Relaxed structures: Re

One point defect at a time was put into pure Re: Re vacancy (site 1 of 2); Re vacancy (site 2 of 2); Re interstitial. The perfect cell has 36 atoms. Its lattice was held, and the atoms relaxed.

A neutral Re vacancy (site 1 of 2) in Re (P63/mmc), 36-atom cell, relaxed in PBE (VASP):
{"group": "P-3m1", "cell": {"a": 8.326, "c": 8.952}, "sites": [["Re", "1b", 0, 0, 0.5], ["Re", "2d", "1/3", "2/3", 0.4951], ["Re", "2d", "1/3", "2/3", 0.9979], ["Re", "6g", 0, 0.3322, 0], ["Re", "6h", 0, 0.3325, 0.5], ["Re", "6i", 0.1096, 0.2192, 0.2482], ["Re", "6i", 0.1106, 0.5553, 0.2496], ["Re", "6i", 0.2224, 0.4448, 0.75]]}

A neutral Re vacancy (site 2 of 2) in Re (P63/mmc), 36-atom cell, relaxed in PBE (VASP):
{"group": "P-6m2", "cell": {"a": 8.326, "c": 8.952}, "sites": [["Re", "1c", "1/3", "2/3", 0], ["Re", "1e", "2/3", "1/3", 0], ["Re", "3k", 0.1112, 0.5556, 0.5], ["Re", "3k", 0.1121, 0.2241, 0.5], ["Re", "3k", 0.4419, 0.221, 0.5], ["Re", "6l", 0.3369, 0.005, 0], ["Re", "6n", 0.218, 0.109, 0.2467], ["Re", "6n", 0.2223, 0.4446, 0.2473], ["Re", "6n", 0.556, 0.1121, 0.2521]]}

A neutral Re interstitial in Re (P63/mmc), 36-atom cell, relaxed in PBE (VASP):
{"group": "C2/m", "cell": {"a": 14.422, "b": 8.326, "c": 8.952, "beta": 90.0}, "sites": [["Re", "2a", 0, 0, 0], ["Re", "4g", 0, 0.3439, 0], ["Re", "4h", 0, 0.3331, 0.5], ["Re", "4i", 0.0563, 0.5, 0.7466], ["Re", "4i", 0.0611, 0, 0.5779], ["Re", "4i", 0.1063, 0, 0.2489], ["Re", "4i", 0.1627, 0.5, 0.5032], ["Re", "4i", 0.1674, 0.5, 0.0006], ["Re", "4i", 0.2247, 0, 0.7497], ["Re", "8j", 0.0583, 0.1882, 0.7775], ["Re", "8j", 0.1104, 0.3351, 0.2509], ["Re", "8j", 0.169, 0.1651, 0.0074], ["Re", "8j", 0.1756, 0.1844, 0.4827], ["Re", "8j", 0.223, 0.3369, 0.7552]]}
